Relaxed structures: MgCdSn2O6

Biaxial strain was applied to MgCdSn2O6 in the (0001) plane. Positive strain is tensile. The atoms and the rest of the lattice relaxed, so that the only stress is the imposed one.

MgCdSn2O6 (R3), -0.5% biaxial strain in the (0001) plane, relaxed in PBEsol (VASP):
{"group": "R3", "cell": {"a": 5.371, "c": 14.493}, "sites": [["Cd", "3a", 0, 0, 0.6306], ["Mg", "3a", 0, 0, 0.3566], ["O", "9b", 0.0242, 0.3544, 0.4228], ["O", "9b", 0.0678, 0.7076, 0.9162], ["Sn", "3a", 0, 0, 0.1488], ["Sn", "3a", 0, 0, 0.847]]}

MgCdSn2O6 (R3), +0.5% biaxial strain in the (0001) plane, relaxed in PBEsol (VASP):
{"group": "R3", "cell": {"a": 5.424, "c": 14.363}, "sites": [["Cd", "3a", 0, 0, 0.6291], ["Mg", "3a", 0, 0, 0.3576], ["O", "9b", 0.0241, 0.3554, 0.4229], ["O", "9b", 0.0675, 0.7072, 0.9163], ["Sn", "3a", 0, 0, 0.1485], ["Sn", "3a", 0, 0, 0.8474]]}

MgCdSn2O6 (R3), +1% biaxial strain in the (0001) plane, other dimensions held, relaxed in PBEsol (VASP):
{"group": "R3", "cell": {"a": 5.451, "c": 14.429}, "sites": [["Cd", "3a", 0, 0, 0.6293], ["Mg", "3a", 0, 0, 0.3578], ["O", "9b", 0.0238, 0.3562, 0.4231], ["O", "9b", 0.067, 0.7068, 0.9159], ["Sn", "3a", 0, 0, 0.1488], ["Sn", "3a", 0, 0, 0.8473]]}
